Relaxed structures: Ti5N2

One point defect at a time was put into Ti5N2: Ti vacancy (site 1 of 3); Ti vacancy (site 2 of 3). The perfect cell has 28 atoms. Its lattice was held, and the atoms relaxed.

Ti5N2 (P-1), relaxed in r2SCAN:
{"group": "P-1", "cell": {"a": 4.997, "b": 5.723, "c": 7.08, "alpha": 103.2, "beta": 110.66, "gamma": 90.0}, "sites": [["N", "2i", 0.0941, 0.1974, 0.7023], ["N", "2i", 0.3918, 0.3026, 0.2978], ["Ti", "2i", 0.072, 0.2499, 0], ["Ti", "2i", 0.1403, 0.134, 0.4121], ["Ti", "2i", 0.2717, 0.6339, 0.412], ["Ti", "2i", 0.3383, 0.5208, 0.797], ["Ti", "2i", 0.4586, 0.0208, 0.7969]]}

Ti5N2 (P-1), relaxed in PBEsol:
{"group": "P-1", "cell": {"a": 4.955, "b": 5.69, "c": 7.023, "alpha": 103.32, "beta": 110.66, "gamma": 90.0}, "sites": [["N", "2i", 0.0941, 0.6981, 0.7028], ["N", "2i", 0.3912, 0.8019, 0.2971], ["Ti", "2i", 0.071, 0.7501, 0], ["Ti", "2i", 0.1393, 0.6342, 0.412], ["Ti", "2i", 0.2728, 0.1342, 0.4121], ["Ti", "2i", 0.3378, 0.0228, 0.798], ["Ti", "2i", 0.4602, 0.5229, 0.7981]]}

A neutral Ti vacancy (site 1 of 3) in Ti5N2 (P-1), 28-atom cell, relaxed in r2SCAN:
27
Lattice="6.6247 2.4984 0.0095 -1.4041 4.9969 5.5477 -1.4041 -4.9969 5.5477" pbc="T T T"
Ti 2.536 0.381 0.735
N 4.357 1.259 1.1
Ti 6.22 2.088 1.472
Ti 3.405 2.845 2.036
Ti 0.673 2.148 2.602
Ti 4.505 0.281 2.916
Ti 1.779 -0.307 3.5
N 3.649 -1.249 3.884
N 3.662 3.716 3.89
Ti -1.053 0.357 4.17
N 0.839 1.221 4.47
Ti 2.677 2.162 4.819
Ti -0.038 2.82 5.342
Ti 0.007 -2.195 5.4
Ti 3.83 -0.335 5.701
Ti 3.84 4.639 5.736
Ti 1.139 0.345 6.321
N 2.991 1.316 6.718
Ti -1.709 -0.433 6.868
N 0.166 -1.234 7.234
N 0.113 3.814 7.16
Ti 1.937 2.876 7.563
Ti -0.714 2.165 8.167
Ti 3.154 0.326 8.547
Ti 0.424 -0.334 9.085
N -0.499 1.279 9.958
Ti 1.376 2.177 10.355

A neutral Ti vacancy (site 1 of 3) in Ti5N2 (P-1), 28-atom cell, relaxed in PBEsol:
27
Lattice="6.5719 2.4777 -0.0002 -1.4009 4.9551 5.5144 -1.401 -4.9552 5.5144" pbc="T T T"
Ti 2.507 0.377 0.725
N 4.322 1.252 1.092
Ti 6.178 2.076 1.447
Ti 3.371 2.824 2.017
Ti 0.66 2.126 2.576
Ti 4.472 0.288 2.903
Ti 1.761 -0.313 3.478
N 3.628 -1.24 3.864
N 3.63 3.687 3.862
Ti -1.054 0.354 4.145
N 0.823 1.21 4.436
Ti 2.649 2.142 4.781
Ti -0.052 2.806 5.304
Ti -0.008 -2.175 5.355
Ti 3.802 -0.334 5.671
Ti 3.805 4.597 5.706
Ti 1.122 0.346 6.277
N 2.952 1.299 6.665
Ti -1.714 -0.419 6.833
N 0.109 3.776 7.124
N 0.149 -1.222 7.18
Ti 1.923 2.852 7.518
Ti -0.726 2.141 8.101
Ti 3.123 0.33 8.49
Ti 0.403 -0.336 9.024
N -0.522 1.262 9.89
Ti 1.346 2.154 10.288

A neutral Ti vacancy (site 2 of 3) in Ti5N2 (P-1), 28-atom cell, relaxed in r2SCAN:
27
Lattice="6.6247 2.4984 0.0095 -1.4041 4.9969 5.5477 -1.4041 -4.9969 5.5477" pbc="T T T"
N 4.453 1.238 1.165
Ti -0.312 -0.333 1.406
Ti 3.372 2.816 2.042
Ti 0.662 2.244 2.656
Ti 4.565 0.279 2.966
Ti 1.796 -0.323 3.475
N 3.607 -1.339 3.849
N 3.652 3.73 3.853
Ti 5.565 2.918 4.185
N 0.85 1.251 4.432
Ti 2.677 2.167 4.801
Ti 2.727 -2.871 4.882
Ti -0.028 -2.216 5.419
Ti -0.057 2.804 5.493
Ti 3.852 -0.34 5.644
Ti 3.825 4.643 5.648
Ti 1.173 0.299 6.227
Ti 1.184 5.333 6.339
N 2.98 1.27 6.623
Ti 4.827 2.135 6.887
N 0.135 -1.147 7.221
N 0.138 3.761 7.236
Ti 1.941 2.804 7.579
Ti 3.14 0.317 8.432
Ti 0.448 -0.252 9.072
Ti -2.432 0.373 9.721
N -0.571 1.224 10.019

A neutral Ti vacancy (site 2 of 3) in Ti5N2 (P-1), 28-atom cell, relaxed in PBEsol:
27
Lattice="6.5719 2.4777 -0.0002 -1.4009 4.9551 5.5144 -1.401 -4.9552 5.5144" pbc="T T T"
N 4.407 1.243 1.142
Ti -0.312 -0.332 1.395
Ti 3.341 2.792 2.027
Ti 0.643 2.219 2.632
Ti 4.546 0.276 2.935
Ti 1.785 -0.326 3.451
N 3.596 -1.316 3.829
N 3.617 3.697 3.829
Ti 5.509 2.878 4.153
N 0.828 1.231 4.402
Ti 2.678 -2.832 4.836
Ti 2.638 2.155 4.769
Ti -0.04 -2.194 5.377
Ti -0.073 2.773 5.454
Ti 3.824 -0.324 5.612
Ti 3.791 4.62 5.612
Ti 1.16 0.291 6.188
Ti 1.168 5.283 6.294
N 2.949 1.268 6.582
Ti 4.788 2.135 6.844
N 0.122 -1.151 7.172
N 0.122 3.72 7.193
Ti 1.915 2.782 7.533
Ti 3.109 0.315 8.382
Ti 0.426 -0.254 9.005
Ti -2.425 0.351 9.658
N -0.59 1.212 9.947
